Sc4RhCu2Pb (R-3m)

Sc4RhCu2Pb was built from Sc4RhCu2Ga (R-3m) by replacing Ga by Pb.

Method
The geometry is from r2SCAN (VASP, 500 eV cutoff) under symmetry constraints. Single-point runs followed with vdW-DF3-opt2 (Quantum ESPRESSO). Values from PBEsol (VASP) and the machine-learned potential PET-OMat-S follow a separate relaxation.

Computing times, on virtual CPUs of a shared Intel Xeon server
Method | k-points | One run
r2SCAN (VASP) | 10×10×10 | not given
r2SCAN (GPAW) | 10×10×10 | 31 min on 8 CPUs
PBEsol (VASP) | 10×10×10 | not given
vdW-DF3-opt2 (Quantum ESPRESSO) | 10×10×10 | not given
PET-OMat-S | n/a | under 1 s on 1 CPU
PBEsol+DMFT (w2dynamics) | 8×8×8 | not given
One run is the wall time to compute the 8-atom cell from scratch, at fixed geometry with those k-points, plus any analysis of its bands, orbitals and charges, which differs between methods. DMFT's k-points and times are for primitive cells, which can have fewer atoms, and one run covers its bands and all the iterations of its loop.

vdW-DF3-opt2 is a nonlocal van der Waals functional of the third generation, whose exchange and kernel were fitted together to molecular dimers. The density of states is a broadened average over interpolated bands, and can be 20% or more from the value at the Fermi level itself.

Structure
The crystal is trigonal (R-3m). Its primitive cell in POSCAR format:
Sc4RhCu2Pb
1.0
-4.7155 0 0
2.3578 -4.0838 0
2.3578 1.3613 7.7996
Sc Cu Pb Rh
4 2 1 1
Direct
0.2298 0.1149 0.3448
0.7702 0.8851 0.6552
0.7366 0.3683 0.105
0.2634 0.6317 0.895
0.5062 0.2531 0.7593
0.4938 0.7469 0.2407
0 0.5 0.5
0 0 0

Properties
Property | r2SCAN | PBEsol | PET-OMat-S | vdW-DF3-opt2
Formation energy (eV/atom) | −0.519 | −0.473 | −0.470 | n/a
Volume per atom (Å³) | 18.77 | 18.20 | 18.98 | n/a
Bulk modulus (GPa) | n/a | n/a | 83 | n/a
Density of states at E_F (states/eV per atom) | 0.64 | 0.77 | n/a | 0.77

It has no band gap in r2SCAN. Dynamical mean-field theory (PBEsol+DMFT in w2dynamics; U = 4.5 eV and J = 0.67 eV on Rh d) describes the paramagnet at 600 K. Such results depend on U and J. The paramagnet is a Fermi liquid. It has a mass enhancement of 1.0 and no large unscreened d moment.

Stability
At 0 K, PET-OMat-S finds no imaginary vibration in a supercell of 64 atoms.